Crystal record: WPt2S3Se3 (Cm)

This crystal was derived from SnPt2S3Se3 (Cm; itself made from PtSe2 by substitution) by replacing Sn by W.

Method
VASP relaxed the cell in rev-vdW-DF2, with PBE PAW potentials (S, Se, W_sv, Pt), a 500 eV cutoff, Gaussian smearing of 0.1 eV.

Computing times, on virtual CPUs of a shared Intel Xeon server
Method | k-points | One run
rev-vdW-DF2 (VASP) | 9×9×4 | 2.5 min on 8 CPUs
r2SCAN+rVV10 (VASP) | 9×9×4 | 2.9 min on 16 CPUs
r2SCAN-L (VASP) | 9×9×4 | 2.3 min on 4 CPUs
HSE12 (VASP) | 5×5×2 | 15 min on 16 CPUs
HSE06 (VASP) | 5×5×2 | 22 min on 16 CPUs
One run is the wall time to compute the 9-atom cell from scratch, at fixed geometry with those k-points, plus any analysis of its bands, orbitals and charges, which differs between methods.

A machine-learned potential finds that this structure, once disturbed, distorts and gains at least 17 meV per atom. The formation energy's elemental references include the S8 molecule. The density of states is a broadened average over interpolated bands, and can be 20% or more from the value at the Fermi level itself.

Structure
The crystal is monoclinic (Cm). Its primitive cell in JSON:
{"lattice_angstrom": [[6.3054, -1.7493, -0.0284], [6.3054, 1.7493, -0.0284], [-2.0143, 0.0, 8.0361]], "species": ["S", "S", "S", "Se", "Se", "Se", "W", "Pt", "Pt"], "fractional": [[0.7012, 0.7012, 0.6113], [0.3738, 0.3738, 0.9611], [0.6447, 0.6447, 0.019], [0.9836, 0.9836, 0.7163], [0.9896, 0.9896, 0.3303], [0.3049, 0.3049, 0.3476], [0.0156, 0.0156, 0.0458], [0.3383, 0.3383, 0.662], [0.6483, 0.6483, 0.3066]]}

Properties
Property | rev-vdW-DF2
Formation energy (eV/atom) | −0.364
Volume per atom (Å³) | 19.68
Density of states at E_F (states/eV per atom) | 0.42

It has no band gap in rev-vdW-DF2, and the states at the Fermi level are mainly W d, Pt d and Se p.